Relaxed structures: Sr2MoCrO6

In Sr2MoCrO6, a fraction x of the Mo atoms was replaced by W. Every composition used one cell of 20 atoms with 2 of these sites, and the atoms and the lattice relaxed.

Sr2MoCrO6 (P4/mmm), spin-polarized, not the ground state, relaxed in SCAN (VASP) (doubtful):
{"group": "P4/mmm", "cell": {"a": 3.937, "c": 7.771}, "sites": [["Cr", "1a", 0, 0, 0], ["Mo", "1b", 0, 0, 0.5], ["O", "2e", 0, 0.5, 0.5], ["O", "2f", 0, 0.5, 0], ["O", "2g", 0, 0, 0.2545], ["Sr", "2h", 0.5, 0.5, 0.2237]]}

Sr4MoWCr2O12 (I4/mmm), spin-polarized, not the ground state, unstable to distortion according to a learned potential, relaxed in SCAN (VASP) (doubtful):
{"group": "I4/mmm", "cell": {"a": 5.584, "c": 15.577}, "sites": [["Cr", "4e", 0, 0, 0.2509], ["Mo", "2b", 0, 0, 0.5], ["O", "4e", 0, 0, 0.1226], ["O", "4e", 0, 0, 0.3773], ["O", "8f", 0.25, 0.25, 0.25], ["O", "8h", 0.2451, 0.2451, 0], ["Sr", "8g", 0, 0.5, 0.1388], ["W", "2a", 0, 0, 0]]}

Sr2WCrO6 (P4/mmm), spin-polarized, relaxed in LDA (VASP):
{"group": "P4/mmm", "cell": {"a": 3.89, "c": 7.656}, "sites": [["Cr", "1a", 0, 0, 0], ["O", "2e", 0, 0.5, 0.5], ["O", "2f", 0, 0.5, 0], ["O", "2g", 0, 0, 0.249], ["Sr", "2h", 0.5, 0.5, 0.2228], ["W", "1b", 0, 0, 0.5]]}

Sr2WCrO6 (P4/mmm), spin-polarized, relaxed in SCAN (VASP):
{"group": "P4/mmm", "cell": {"a": 3.939, "c": 7.808}, "sites": [["Cr", "1a", 0, 0, 0], ["O", "2e", 0, 0.5, 0.5], ["O", "2f", 0, 0.5, 0], ["O", "2g", 0, 0, 0.2547], ["Sr", "2h", 0.5, 0.5, 0.2212], ["W", "1b", 0, 0, 0.5]]}
